Computed properties of C2BrNO (P-1)

The starting structure is a calculated one from the Materials Cloud three-dimensional crystals database, as copied in the data set Massive Atomic Diversity.

HSE06+D3: hybrid DFT (VASP), gave the structure
r2SCAN+D3(BJ): meta-GGA DFT (our DFT code), relaxed for itself
SevenNet-l3i5+D3(BJ): machine-learned potential, relaxed for itself

Computing times, on virtual CPUs of a shared AMD EPYC server
Method | k-points | One run
HSE06+D3 (VASP) | 4×2×2 | not given
r2SCAN+D3(BJ) (our DFT code) | 7×4×4 | 60 s on 1 CPU
r2SCAN+rVV10 (VASP) | 7×4×4 | not given
DD-PBE0 (VASP) | 4×2×2 | not given
HSE06+BSE (VASP) | 6×4×4 | not given
SevenNet-l3i5+D3(BJ) | n/a | under 1 s on 1 CPU
One run is the wall time to compute the 10-atom cell from scratch, at fixed geometry with those k-points, plus any analysis of its bands, orbitals and charges, which differs between methods. One run of DD-PBE0 (VASP) leaves out the run for its permittivity. Semilocal runs correct the energies, forces and stresses of HSE06+D3 (VASP) for a coarse k-mesh, and a single run's time leaves them out. The time of a method with +BSE in its name includes its semilocal bands and screening, but not the run whose gap it borrows.

The formation energy's elemental references include the Br2 molecule and diamond-cubic C. HSE06+D3 (VASP): In tests on layered crystals, this functional mostly had a layer's own lattice within 1%, but put the layers 2 to 3% too far apart. The HSE06+D3 k-mesh is coarse, which can put its gap about 0.1 eV off.

data_C2BrNO
_symmetry_space_group_name_H-M 'P-1'
_symmetry_Int_Tables_number 2
_cell_length_a 4.239
_cell_length_b 6.963
_cell_length_c 7.687
_cell_angle_alpha 67.96
_cell_angle_beta 78.07
_cell_angle_gamma 85.04
loop_
_atom_site_label
_atom_site_fract_x
_atom_site_fract_y
_atom_site_fract_z
C1 0.1753 0.1936 0.1686
C2 0.2976 0.3301 0.2425
N1 0.3978 0.4364 0.3022
O1 0.0126 0.2504 0.049
Br1 0.6958 0.0853 0.7143

Property | Method and value
Band gap (eV) | HSE06+D3 gives 4.58, r2SCAN+D3(BJ) gives 3.23
Formation energy (eV/atom) | r2SCAN+D3(BJ) gives −0.032, SevenNet-l3i5+D3(BJ) gives −0.043
Volume per atom (Å³) | HSE06+D3 gives 20.57, r2SCAN+D3(BJ) gives 18.91, SevenNet-l3i5+D3(BJ) gives 20.21
Bulk modulus (GPa) | SevenNet-l3i5+D3(BJ) gives 8

In HSE06+D3 the gap is nearly direct; the valence edge is mainly Br p; the conduction edge is mainly C p, O p and N p. The hybrid DD-PBE0 in the program VASP disagrees on the band gap, giving 6.93 eV. Local-orbital LDA in the program CP2K disagrees on the volume per atom, giving 16.85 Å³. Excitons were added by the Bethe-Salpeter equation (HSE06+BSE, in VASP), on r2SCAN bands moved rigidly to the gap of HSE06+D3. In tests, such excitons' binding energies lay 10 to 90% above those of published calculations. The ions are held still. In a polar crystal their screening weakens the real binding, at times severalfold if it is well under 1 eV. HSE06's gap is often 1 to 3 eV too narrow in a wide-gap crystal, and about 1 eV in a thin film, which puts the excitons too low by as much, and an index up to 15% too high. In HSE06+BSE, the lowest direct exciton's binding energy is 3.79 eV and the lowest bright exciton's energy is 2.43 eV. The binding energy counts from the smallest direct gap, and that exciton is dark or weak.

At 0 K, HSE06+D3 finds no imaginary vibration at the zone centre, though SevenNet-l3i5+D3(BJ) finds a vibration that is very soft or unstable.